Relaxed structures: TiTaAl2

Biaxial strain was applied to TiTaAl2 in the (010) plane. Positive strain is tensile. Indices refer to the conventional cell of the ordered crystal (Amm2). On the tetragonal axes of the simpler crystal in which Ti and Ta aren't told apart, (010) is of the type {100}. The atoms and the rest of the lattice relaxed, so that the only stress is the imposed one.

TiTaAl2 (Amm2), -1% biaxial strain in the (010) plane, relaxed in PBEsol (VASP):
{"group": "Amm2", "cell": {"a": 2.773, "b": 5.63, "c": 24.355}, "sites": [["Al", "4d", 0, 0.2483, 0.7508], ["Al", "4d", 0, 0.2494, 0.5845], ["Al", "4d", 0, 0.2497, 0.4148], ["Ta", "2b", 0.5, 0, 0.1685], ["Ta", "2b", 0.5, 0, 0.4996], ["Ta", "2b", 0.5, 0, 0.9992], ["Ti", "2b", 0.5, 0, 0.3318], ["Ti", "2b", 0.5, 0, 0.6688], ["Ti", "2b", 0.5, 0, 0.832]]}

TiTaAl2 (Amm2), +1% biaxial strain in the (010) plane, relaxed in PBEsol (VASP):
{"group": "Amm2", "cell": {"a": 2.829, "b": 5.57, "c": 24.847}, "sites": [["Al", "4d", 0, 0.249, 0.7505], ["Al", "4d", 0, 0.2498, 0.4152], ["Al", "4d", 0, 0.2499, 0.5843], ["Ta", "2b", 0.5, 0, 0.1683], ["Ta", "2b", 0.5, 0, 0.4997], ["Ta", "2b", 0.5, 0, 0.9993], ["Ti", "2b", 0.5, 0, 0.3321], ["Ti", "2b", 0.5, 0, 0.6685], ["Ti", "2b", 0.5, 0, 0.832]]}

TiTaAl2 (Amm2), +2% biaxial strain in the (010) plane, relaxed in PBEsol (VASP):
{"group": "Amm2", "cell": {"a": 2.857, "b": 5.548, "c": 25.093}, "sites": [["Al", "4d", 0, 0.2494, 0.7504], ["Al", "4d", 0, 0.2499, 0.4154], ["Al", "4d", 0, 0.25, 0.0842], ["Ta", "2b", 0.5, 0, 0.1682], ["Ta", "2b", 0.5, 0, 0.4998], ["Ta", "2b", 0.5, 0, 0.9994], ["Ti", "2b", 0.5, 0, 0.3322], ["Ti", "2b", 0.5, 0, 0.6684], ["Ti", "2b", 0.5, 0, 0.8319]]}

TiTaAl2 (Amm2), +2% biaxial strain in the (010) plane, other dimensions held, relaxed in PBEsol (VASP):
{"group": "Amm2", "cell": {"a": 2.857, "b": 5.598, "c": 25.093}, "sites": [["Al", "4d", 0, 0.2493, 0.7504], ["Al", "4d", 0, 0.2498, 0.0842], ["Al", "4d", 0, 0.2498, 0.4155], ["Ta", "2b", 0.5, 0, 0.1682], ["Ta", "2b", 0.5, 0, 0.4998], ["Ta", "2b", 0.5, 0, 0.9993], ["Ti", "2b", 0.5, 0, 0.3321], ["Ti", "2b", 0.5, 0, 0.6684], ["Ti", "2b", 0.5, 0, 0.8319]]}
